Relaxed structures: NbMoAl10

One point defect at a time was put into NbMoAl10: Mo-on-Nb antisite; Mo vacancy. The perfect cell has 48 atoms. Its lattice was held, and the atoms relaxed.

NbMoAl10 (R-3), relaxed in r2SCAN (VASP):
{"group": "R-3", "cell": {"a": 4.95, "c": 26.354}, "sites": [["Al", "6c", 0, 0, 0.1693], ["Al", "6c", 0, 0, 0.3305], ["Al", "18f", 0.004, 0.6752, 0.5827], ["Mo", "3b", 0, 0, 0.5], ["Nb", "3a", 0, 0, 0]]}

A neutral Mo-on-Nb antisite in NbMoAl10 (R-3), 48-atom cell, relaxed in r2SCAN (VASP):
{"group": "R-3", "cell": {"a": 9.9, "c": 26.354}, "sites": [["Al", "6c", 0, 0, 0.1693], ["Al", "6c", 0, 0, 0.3305], ["Al", "18f", 0.0002, 0.6717, 0.7509], ["Al", "18f", 0.0006, 0.5006, 0.8307], ["Al", "18f", 0.0011, 0.1643, 0.4171], ["Al", "18f", 0.0021, 0.5014, 0.6694], ["Al", "18f", 0.0033, 0.172, 0.7505], ["Al", "18f", 0.0046, 0.8373, 0.9165], ["Mo", "3a", 0, 0, 0], ["Mo", "3b", 0, 0, 0.5], ["Mo", "9d", 0, 0.5, 0.5], ["Nb", "9e", 0, 0.5, 0]]}

A neutral Mo-on-Nb antisite in NbMoAl10 (R-3), 48-atom cell, relaxed in PBEsol (GPAW):
{"group": "R-3", "cell": {"a": 9.934, "c": 26.337}, "sites": [["Al", "6c", 0, 0, 0.1695], ["Al", "6c", 0, 0, 0.3302], ["Al", "18f", 0.0002, 0.6728, 0.7509], ["Al", "18f", 0.0006, 0.5005, 0.8304], ["Al", "18f", 0.0018, 0.5013, 0.6696], ["Al", "18f", 0.0026, 0.1646, 0.4171], ["Al", "18f", 0.0028, 0.173, 0.7506], ["Al", "18f", 0.0057, 0.8386, 0.9165], ["Mo", "3a", 0, 0, 0], ["Mo", "3b", 0, 0, 0.5], ["Mo", "9d", 0, 0.5, 0.5], ["Nb", "9e", 0, 0.5, 0]]}

A neutral Mo vacancy in NbMoAl10 (R-3), 48-atom cell, relaxed in r2SCAN (VASP):
{"group": "R-3", "cell": {"a": 9.9, "c": 26.354}, "sites": [["Al", "6c", 0, 0, 0.1657], ["Al", "6c", 0, 0, 0.3305], ["Al", "18f", 0.0004, 0.5031, 0.8299], ["Al", "18f", 0.0012, 0.662, 0.585], ["Al", "18f", 0.0044, 0.1632, 0.9191], ["Al", "18f", 0.0073, 0.1717, 0.2493], ["Al", "18f", 0.0094, 0.5048, 0.3309], ["Al", "18f", 0.0118, 0.8398, 0.4165], ["Mo", "9e", 0, 0.5, 0], ["Nb", "3b", 0, 0, 0.5], ["Nb", "9d", 0, 0.5, 0.5]]}

A neutral Mo vacancy in NbMoAl10 (R-3), 48-atom cell, relaxed in PBEsol (GPAW):
{"group": "R-3", "cell": {"a": 9.934, "c": 26.337}, "sites": [["Al", "6c", 0, 0, 0.1657], ["Al", "6c", 0, 0, 0.3301], ["Al", "18f", 0.0002, 0.6602, 0.585], ["Al", "18f", 0.0006, 0.5035, 0.8296], ["Al", "18f", 0.0056, 0.1637, 0.9194], ["Al", "18f", 0.007, 0.1727, 0.2492], ["Al", "18f", 0.0102, 0.5053, 0.3305], ["Al", "18f", 0.0139, 0.842, 0.4165], ["Mo", "9e", 0, 0.5, 0], ["Nb", "3b", 0, 0, 0.5], ["Nb", "9d", 0, 0.5, 0.5]]}
